Relaxed structures: Mn3SnN

In Mn3SnN, one N atom in 7 was replaced by C or S. All runs used one cell of 35 atoms, in which the atoms and the lattice relaxed.

Mn3SnN (Pm-3m), spin-polarized, relaxed in PBEsol:
{"group": "Pm-3m", "cell": {"a": 3.817}, "sites": [["Mn", "3c", 0, 0.5, 0.5], ["N", "1b", 0.5, 0.5, 0.5], ["Sn", "1a", 0, 0, 0]]}

C substituting for N in Mn3SnN (Pm-3m), 1 in 7, spin-polarized, relaxed in PBEsol:
{"group": "R-3", "cell": {"a": 14.292, "c": 6.617}, "sites": [["C", "3b", 0, 0, 0.5], ["Mn", "9e", 0, 0.5, 0], ["Mn", "18f", 0.0237, 0.6193, 0.3346], ["Mn", "18f", 0.0239, 0.1201, 0.331], ["Mn", "18f", 0.0716, 0.8568, 0], ["N", "18f", 0.0478, 0.2385, 0.1658], ["Sn", "3a", 0, 0, 0], ["Sn", "18f", 0.0474, 0.2373, 0.6658]]}

C substituting for N in Mn3SnN (Pm-3m), 1 in 7, spin-polarized, relaxed in r2SCAN (doubtful):
{"group": "R-3", "cell": {"a": 15.365, "c": 7.12}, "sites": [["C", "3b", 0, 0, 0.5], ["Mn", "9e", 0, 0.5, 0], ["Mn", "18f", 0.024, 0.1189, 0.3335], ["Mn", "18f", 0.0254, 0.62, 0.3352], ["Mn", "18f", 0.0706, 0.8568, 0.0003], ["N", "18f", 0.0489, 0.2399, 0.163], ["Sn", "3a", 0, 0, 0], ["Sn", "18f", 0.0476, 0.2372, 0.6655]]}

S substituting for N in Mn3SnN (Pm-3m), 1 in 7, spin-polarized, relaxed in PBEsol:
{"group": "R-3", "cell": {"a": 14.43, "c": 6.683}, "sites": [["Mn", "9e", 0, 0.5, 0], ["Mn", "18f", 0.025, 0.6208, 0.3379], ["Mn", "18f", 0.0258, 0.1282, 0.3186], ["Mn", "18f", 0.0716, 0.8559, 0], ["N", "18f", 0.0503, 0.2436, 0.157], ["S", "3b", 0, 0, 0.5], ["Sn", "3a", 0, 0, 0], ["Sn", "18f", 0.0476, 0.2376, 0.6657]]}

S substituting for N in Mn3SnN (Pm-3m), 1 in 7, spin-polarized, relaxed in r2SCAN (doubtful):
{"group": "R-3", "cell": {"a": 15.477, "c": 7.195}, "sites": [["Mn", "9e", 0, 0.5, 0], ["Mn", "18f", 0.0263, 0.6228, 0.3496], ["Mn", "18f", 0.0275, 0.1331, 0.3124], ["Mn", "18f", 0.0702, 0.8538, 0.9998], ["N", "18f", 0.053, 0.248, 0.1495], ["S", "3b", 0, 0, 0.5], ["Sn", "3a", 0, 0, 0], ["Sn", "18f", 0.0474, 0.2357, 0.6623]]}
